Relaxed structures: TiCoSi4

Films of TiCoSi4 with (11-20) faces were cut to different thicknesses. Each has the bulk's composition, and bare surfaces. Indices refer to the conventional cell of the ordered crystal (R-3m). The in-plane lattice was held at the bulk's, and all atoms relaxed.

The (11-20) surface of TiCoSi4 (R-3m), 3.6 Å film, relaxed in r2SCAN:
12
Lattice="7.9027 -0.006 0 -1.6573 6.0544 0 0 0 14.8033" pbc="T T F"
Si 4.878 2.301 6.035
Si 1.367 3.748 6.035
Co -0.829 3.027 6.424
Ti 3.951 -0.003 7.047
Si 6.323 1.086 7.36
Si 0.751 1.935 7.443
Si 5.494 4.114 7.443
Si -0.078 4.962 7.36
Ti 3.123 3.024 7.756
Co 0 0 8.379
Si 2.196 0.721 8.768
Si 4.05 5.328 8.768

The (11-20) surface of TiCoSi4 (R-3m), 3.6 Å film, relaxed in PBEsol:
12
Lattice="7.8869 -0.0002 0 -1.6495 6.0259 0 0 0 14.8033" pbc="T T F"
Si 4.849 2.3 6.026
Si 1.389 3.726 6.026
Co -0.825 3.013 6.411
Ti 3.943 0 7.045
Si 6.3 1.095 7.367
Si 0.763 1.918 7.436
Si 5.475 4.108 7.436
Si -0.062 4.931 7.367
Ti 3.119 3.013 7.758
Co 0 0 8.392
Si 2.214 0.713 8.777
Si 4.024 5.313 8.777

The (11-20) surface of TiCoSi4 (R-3m), 5.4 Å film, relaxed in r2SCAN:
18
Lattice="7.9027 -0.006 0 -1.6573 6.0544 0 0 0 16.6065" pbc="T T F"
Co -0.829 3.027 6.485
Si 6.649 0.788 6.56
Si 4.912 2.449 6.565
Si 1.333 3.599 6.565
Si -0.403 5.26 6.56
Ti 3.951 -0.003 6.798
Co 0 0 8.303
Si 2.096 0.685 8.303
Si 0.251 2.257 8.303
Ti 3.123 3.024 8.303
Si 5.994 3.791 8.303
Si 4.15 5.364 8.303
Ti 3.951 -0.003 9.809
Si 6.649 0.788 10.047
Si 4.912 2.449 10.041
Si 1.333 3.599 10.041
Si -0.403 5.26 10.047
Co -0.829 3.027 10.121

The (11-20) surface of TiCoSi4 (R-3m), 5.4 Å film, relaxed in PBEsol:
18
Lattice="7.8869 -0.0002 0 -1.6495 6.0259 0 0 0 16.6065" pbc="T T F"
Si 6.651 0.777 6.54
Co -0.825 3.013 6.48
Si -0.413 5.249 6.54
Si 4.897 2.437 6.577
Si 1.341 3.589 6.577
Ti 3.943 0 6.803
Co 0 0 8.303
Si 2.099 0.677 8.303
Si 0.246 2.247 8.303
Ti 3.119 3.013 8.303
Si 5.991 3.779 8.303
Si 4.138 5.349 8.303
Ti 3.943 0 9.804
Si 4.897 2.437 10.03
Si 1.341 3.589 10.03
Si 6.651 0.777 10.066
Co -0.825 3.013 10.126
Si -0.413 5.249 10.066

The (11-20) surface of TiCoSi4 (R-3m), 7.2 Å film, relaxed in r2SCAN:
24
Lattice="7.9027 -0.006 0 -1.6573 6.0544 0 0 0 18.4098" pbc="T T F"
Si 6.81 0.735 6.512
Si 4.94 2.326 6.479
Co -0.829 3.027 6.456
Si 1.306 3.722 6.479
Si -0.564 5.313 6.512
Ti 3.951 -0.003 6.714
Si 0.385 2.269 8.179
Ti 3.123 3.024 8.232
Si 5.86 3.78 8.179
Si 2.141 0.586 8.307
Si 4.104 5.463 8.307
Co 0 0 8.465
Co -0.829 3.027 9.945
Si 4.933 2.436 10.103
Si 1.312 3.613 10.103
Ti 3.951 -0.003 10.178
Si 6.689 0.752 10.231
Si -0.444 5.296 10.231
Ti 3.123 3.024 11.696
Si 2.135 0.695 11.931
Si 0.264 2.286 11.897
Si 5.981 3.763 11.897
Si 4.111 5.354 11.931
Co 0 0 11.954

The (11-20) surface of TiCoSi4 (R-3m), 7.2 Å film, relaxed in PBEsol:
24
Lattice="7.8869 -0.0002 0 -1.6495 6.0259 0 0 0 18.4098" pbc="T T F"
Co -0.825 3.013 6.438
Si 6.74 0.725 6.521
Si 4.908 2.344 6.506
Si 1.329 3.682 6.506
Si -0.503 5.3 6.521
Ti 3.943 0 6.756
Si 0.358 2.254 8.184
Ti 3.119 3.013 8.244
Si 5.879 3.772 8.184
Si 2.146 0.599 8.344
Si 4.092 5.427 8.344
Co 0 0 8.444
Co -0.825 3.013 9.965
Si 4.916 2.414 10.066
Si 1.321 3.612 10.066
Ti 3.943 0 10.166
Si 6.704 0.759 10.225
Si -0.467 5.267 10.225
Ti 3.119 3.013 11.653
Si 2.154 0.669 11.904
Si 0.322 2.287 11.889
Si 5.915 3.738 11.889
Si 4.084 5.357 11.904
Co 0 0 11.972

The (11-20) surface of TiCoSi4 (R-3m), 9.0 Å film, relaxed in r2SCAN:
30
Lattice="7.9027 -0.006 0 -1.6573 6.0544 0 0 0 20.213" pbc="T T F"
Si 4.964 2.325 6.484
Co -0.829 3.027 6.538
Si 1.281 3.723 6.484
Si 6.901 0.749 6.556
Si -0.655 5.3 6.556
Ti 3.951 -0.003 6.656
Si 2.152 0.607 8.247
Si 4.093 5.442 8.247
Si 0.374 2.279 8.256
Ti 3.123 3.024 8.258
Si 5.871 3.769 8.256
Co 0 0 8.615
Ti 3.951 -0.003 10.107
Si 6.439 0.784 10.107
Si 4.849 2.511 10.107
Co -0.829 3.027 10.107
Si 1.397 3.537 10.107
Si -0.194 5.265 10.107
Co 0 0 11.598
Si 2.152 0.607 11.967
Si 0.374 2.279 11.957
Ti 3.123 3.024 11.955
Si 5.871 3.769 11.957
Si 4.093 5.442 11.967
Ti 3.951 -0.003 13.558
Si 6.901 0.749 13.657
Si 4.964 2.325 13.729
Co -0.829 3.027 13.675
Si 1.281 3.723 13.729
Si -0.655 5.3 13.657

The (11-20) surface of TiCoSi4 (R-3m), 9.0 Å film, relaxed in PBEsol:
30
Lattice="7.8869 -0.0002 0 -1.6495 6.0259 0 0 0 20.213" pbc="T T F"
Si 4.939 2.326 6.515
Co -0.825 3.013 6.536
Si 1.298 3.699 6.515
Si 6.875 0.744 6.559
Si -0.638 5.281 6.559
Ti 3.943 0 6.669
Si 2.161 0.61 8.26
Si 0.364 2.265 8.265
Ti 3.119 3.013 8.273
Si 5.873 3.76 8.265
Si 4.076 5.416 8.26
Co 0 0 8.616
Ti 3.943 0 10.107
Si 6.43 0.79 10.107
Si 4.825 2.502 10.107
Co -0.825 3.013 10.107
Si 1.413 3.524 10.107
Si -0.193 5.236 10.107
Co 0 0 11.597
Si 0.364 2.265 11.948
Ti 3.119 3.013 11.94
Si 5.873 3.76 11.948
Si 2.161 0.61 11.953
Si 4.076 5.416 11.953
Ti 3.943 0 13.544
Si 6.875 0.744 13.654
Si 4.939 2.326 13.698
Co -0.825 3.013 13.677
Si 1.298 3.699 13.698
Si -0.638 5.281 13.654
